Relaxed structures: Al3AsSb2

One point defect at a time was put into Al3AsSb2: Sb vacancy (site 1 of 3); Sb vacancy (site 3 of 3); H interstitial. The perfect cell has 24 atoms. Its lattice was held, and the atoms relaxed.

A neutral Sb vacancy (site 1 of 3) in Al3AsSb2 (P-4m2), 24-atom cell, spin-polarized, relaxed in PBE (VASP):
23
Lattice="0 -4.2936 4.2936 0 4.2936 4.2936 -18.169 4.2936 0" pbc="T T T"
Al -5.156 0.641 2.144
Sb -15.146 1.97 2.144
Sb -8.992 2.191 2.144
Sb -3.104 2.277 2.144
Al -16.7 4.17 2.144
Al -10.607 4.337 2.144
Al -1.91 -2.537 4.041
As -5.889 4.477 4.133
Sb -0.234 -0.35 4.229
Al -7.333 -1.987 4.306
As -12.038 -0.035 4.3
Al -13.461 2.082 4.266
Al -7.333 2.307 4.276
As -12.038 4.259 4.282
Al -13.461 6.376 4.316
As -5.889 0.183 4.449
Sb -0.234 3.944 4.353
Al -1.91 1.757 4.541
Al -3.862 0.613 6.438
Sb -15.058 2.017 6.438
Sb -8.962 2.23 6.438
Al -16.801 4.049 6.438
Al -10.639 4.318 6.438

A neutral H interstitial in Al3AsSb2 (P-4m2), 24-atom cell, spin-polarized, relaxed in PBE (VASP):
25
Lattice="0 -4.2936 4.2936 0 4.2936 4.2936 -18.169 4.2936 0" pbc="T T T"
Al -16.462 4.174 1.993
Sb -15.123 1.862 2.114
Sb -9.126 2.145 2.149
Al -10.694 4.299 2.121
Al -4.764 -0.022 2.179
Sb -3.275 2.229 2.201
Sb -0.025 0.311 3.987
Al -13.414 2.116 4.175
As -12.065 4.278 4.248
Al -7.511 -2.116 4.32
As -12.062 -0.031 4.271
As -6.154 0.05 4.313
Al -7.525 2.177 4.293
As -6.157 4.32 4.329
Al -13.455 6.413 4.32
Al -1.757 2.305 4.417
Al -1.196 -1.94 4.795
H -0.025 -1.871 6.169
Al -17.023 3.796 6.238
Sb -14.944 2.097 6.363
Sb -9.093 2.149 6.447
Al -10.708 4.271 6.414
Al -4.805 0.123 6.476
Sb -3.095 2.184 6.729
Sb -0.025 0.039 8.553
